Relaxed structures: Cd3HgSeS3

The Se and S atoms of Cd3HgSeS3 were arranged in different patterns on the sites that they share. All patterns used one cell of 16 atoms with 8 of these sites, and the atoms and the lattice relaxed.

Cd3HgSeS3 (Amm2), relaxed in HSE06 (VASP):
{"group": "Amm2", "cell": {"a": 4.219, "b": 8.438, "c": 11.924}, "sites": [["Cd", "2a", 0, 0, 0.0006], ["Cd", "4e", 0.5, 0.2422, 0.253], ["Hg", "2a", 0, 0, 0.4936], ["S", "2b", 0.5, 0, 0.1242], ["S", "4d", 0, 0.2475, 0.8742], ["Se", "2b", 0.5, 0, 0.6271]]}

Cd3HgSeS3 (Ima2), relaxed in PBEsol (VASP):
{"group": "Ima2", "cell": {"a": 8.367, "b": 8.356, "c": 11.814}, "sites": [["Cd", "4b", 0.25, 0.5062, 0.2535], ["Cd", "8c", 0.0066, 0.749, 0.497], ["Hg", "4b", 0.25, 0.5049, 0.7528], ["S", "4a", 0, 0, 0.3767], ["S", "4a", 0, 0, 0.8748], ["S", "4b", 0.25, 0.7487, 0.1244], ["Se", "4b", 0.25, 0.2479, 0.6237]]}

Cd3HgSeS3 (Ima2), relaxed in r2SCAN (VASP):
{"group": "Ima2", "cell": {"a": 8.438, "b": 8.426, "c": 11.912}, "sites": [["Cd", "4b", 0.25, 0.0061, 0.2535], ["Cd", "8c", 0.0064, 0.2489, 0.4971], ["Hg", "4b", 0.25, 0.0047, 0.7526], ["S", "4a", 0, 0, 0.3748], ["S", "4a", 0, 0, 0.8768], ["S", "4b", 0.25, 0.2484, 0.1243], ["Se", "4b", 0.25, 0.7478, 0.6238]]}

Cd3HgSeS3 (P1), relaxed in PBEsol (VASP):
16
Lattice="4.184 -4.1824 -5.9095 -4.1812 4.1774 -5.9039 4.181 4.1822 5.9075" pbc="T T T"
Se 0.011 2.112 -7.398
Se 2.098 0.005 -4.402
S -2.095 4.172 -4.43
S 2.099 4.17 -4.443
Cd -2.086 2.098 -2.954
Cd 2.09 2.157 -2.906
Cd 2.031 6.196 -2.948
S -0.006 2.07 -1.487
S 4.192 2.07 -1.497
S -0.008 6.286 -1.472
Cd 0.006 0.004 0.002
Cd 4.177 0.056 0.045
Hg 4.13 4.129 -0.005
Hg 0.047 4.171 -0.036
S 2.085 4.187 1.503
Cd 2.149 2.081 2.908

Cd3HgSeS3 (P1), relaxed in r2SCAN (VASP):
16
Lattice="4.219 -4.2178 -5.9583 -4.2166 4.2125 -5.9528 4.2158 4.217 5.9566" pbc="T T T"
Se 0.01 2.129 -7.458
S -2.112 4.209 -4.467
S 2.116 4.206 -4.478
Se 2.113 0.004 -4.439
Cd -2.104 2.118 -2.978
Cd 2.051 6.249 -2.972
Cd 2.107 2.173 -2.932
S -0.005 2.087 -1.5
S 4.226 2.085 -1.509
S -0.008 6.341 -1.486
Cd 0.006 0.004 0.004
Cd 4.213 0.054 0.044
Hg 0.044 4.206 -0.036
Hg 4.164 4.163 -0.006
S 2.101 4.222 1.518
Cd 2.165 2.098 2.935

Cd3HgSeS3 (Imm2), relaxed in PBEsol (VASP):
{"group": "Imm2", "cell": {"a": 8.356, "b": 8.367, "c": 11.815}, "sites": [["Cd", "4c", 0.2482, 0.5, 0.7429], ["Cd", "4c", 0.2492, 0, 0.7507], ["Cd", "4d", 0, 0.2427, 0.0029], ["Hg", "4d", 0, 0.2565, 0.503], ["S", "2a", 0, 0, 0.8746], ["S", "2b", 0, 0.5, 0.3729], ["S", "8e", 0.2485, 0.2517, 0.1259], ["Se", "2a", 0, 0, 0.3737], ["Se", "2b", 0, 0.5, 0.8765]]}

Cd3HgSeS3 (Imm2), relaxed in r2SCAN (VASP):
{"group": "Imm2", "cell": {"a": 8.427, "b": 8.438, "c": 11.912}, "sites": [["Cd", "4c", 0.2481, 0.5, 0.7431], ["Cd", "4c", 0.2489, 0, 0.7506], ["Cd", "4d", 0, 0.2431, 0.0027], ["Hg", "4d", 0, 0.2563, 0.5029], ["S", "2a", 0, 0, 0.8747], ["S", "2b", 0, 0.5, 0.3727], ["S", "8e", 0.2483, 0.2516, 0.126], ["Se", "2a", 0, 0, 0.3736], ["Se", "2b", 0, 0.5, 0.8763]]}
